Relaxed structures: Cr3B4

Biaxial strain was applied to Cr3B4 in the (001) plane. Positive strain is tensile. The atoms and the rest of the lattice relaxed, so that the only stress is the imposed one.

Cr3B4 (Immm), relaxed in LDA (CP2K):
{"group": "Immm", "cell": {"a": 2.86, "b": 2.894, "c": 12.821}, "sites": [["B", "4i", 0, 0, 0.3599], ["B", "4j", 0, 0.5, 0.4336], ["Cr", "2d", 0, 0.5, 0], ["Cr", "4i", 0, 0, 0.1863]]}

Cr3B4 (Immm), -1% biaxial strain in the (001) plane, relaxed in PBE (VASP):
{"group": "Immm", "cell": {"a": 2.889, "b": 2.909, "c": 13.092}, "sites": [["B", "4i", 0, 0, 0.36], ["B", "4j", 0, 0.5, 0.4338], ["Cr", "2d", 0, 0.5, 0], ["Cr", "4i", 0, 0, 0.186]]}

Cr3B4 (Immm), +1% biaxial strain in the (001) plane, relaxed in PBE (VASP):
{"group": "Immm", "cell": {"a": 2.947, "b": 2.967, "c": 12.951}, "sites": [["B", "4i", 0, 0, 0.36], ["B", "4j", 0, 0.5, 0.4334], ["Cr", "2d", 0, 0.5, 0], ["Cr", "4i", 0, 0, 0.1858]]}

Cr3B4 (Immm), +2% biaxial strain in the (001) plane, relaxed in PBE (VASP):
{"group": "Immm", "cell": {"a": 2.976, "b": 2.997, "c": 12.884}, "sites": [["B", "4i", 0, 0, 0.3601], ["B", "4j", 0, 0.5, 0.4332], ["Cr", "2d", 0, 0.5, 0], ["Cr", "4i", 0, 0, 0.1856]]}

Cr3B4 (Immm), +2% biaxial strain in the (001) plane, relaxed in LDA (CP2K):
{"group": "Immm", "cell": {"a": 2.917, "b": 2.952, "c": 12.684}, "sites": [["B", "4i", 0, 0, 0.3598], ["B", "4j", 0, 0.5, 0.4332], ["Cr", "2d", 0, 0.5, 0], ["Cr", "4i", 0, 0, 0.1859]]}

Cr3B4 (Immm), +2% biaxial strain in the (001) plane, other dimensions held, relaxed in PBE (VASP):
{"group": "Immm", "cell": {"a": 2.976, "b": 2.997, "c": 13.021}, "sites": [["B", "4i", 0, 0, 0.3602], ["B", "4j", 0, 0.5, 0.4333], ["Cr", "2d", 0, 0.5, 0], ["Cr", "4i", 0, 0, 0.1855]]}
